Cubic Ti4Au4AlTl3 from first principles

This crystal was derived from TiAuAl (F-43m) by replacing 75% of the Al by Tl in an ordered pattern.

Method
The DFT code relaxed the cell in HSE06, with the DFT code's soft PAW datasets, plane waves to 420 eV, Gaussian smearing of 0.02 eV. A copy was also relaxed with r2SCAN and the machine-learned potential PET-OMat-S+D3(BJ).

Computing times, on virtual CPUs of a shared AMD EPYC server
Method | k-points | One run
HSE06 | 5×5×5 | 68 s on 6 CPUs
r2SCAN | 5×5×5 | 58 s on 1 CPU
HISS | 3×3×3 | 86 s on 2 CPUs
PET-OMat-S+D3(BJ) | n/a | under 1 s on 1 CPU
One run is the wall time to compute the 12-atom cell from scratch, at fixed geometry with those k-points, plus any analysis of its bands, orbitals and charges, which differs between methods. Semilocal runs correct the energies, forces and stresses of HISS for a coarse k-mesh, and a single run's time leaves them out.

Spin-orbit coupling is left out of the properties listed below, though the crystal holds Tl.

Structure
The crystal is cubic (P-43m). Its primitive cell in extended XYZ format, in Å:
12
Lattice="-6.2612 0 0 0 0 6.2612 0 6.2612 0" pbc="T T T"
Al -3.131 3.131 3.131
Tl -3.131 0 0
Tl 0 0 3.131
Tl 0 3.131 0
Ti 0 0 0
Ti 0 3.131 3.131
Ti -3.131 3.131 0
Ti -3.131 0 3.131
Au -1.645 4.616 4.616
Au -1.645 1.645 1.645
Au -4.616 1.645 4.616
Au -4.616 4.616 1.645

Properties
Band gap (eV): HSE06 gives 0.71, r2SCAN gives 0.52
Formation energy (eV/atom): HSE06 gives −0.151, r2SCAN gives −0.216, PET-OMat-S+D3(BJ) gives −0.106
Volume per atom (Å³): HSE06 gives 20.45, r2SCAN gives 20.64, PET-OMat-S+D3(BJ) gives 20.33
Bulk modulus (GPa): HSE06 gives 119, r2SCAN gives 116, PET-OMat-S+D3(BJ) gives 110
Harmonic-mean electron mass (m_e): r2SCAN gives 0.772
Harmonic-mean hole mass (m_e): r2SCAN gives 1.17

In HSE06 the gap is nearly direct in this ordered cell.

Stability
At 0 K, PBEsol in a DFT program finds no imaginary vibration at the zone centre. Its HSE06 energy of mixing from TiAuAl and TiAuTl in the F-43m structure is −6 meV/atom.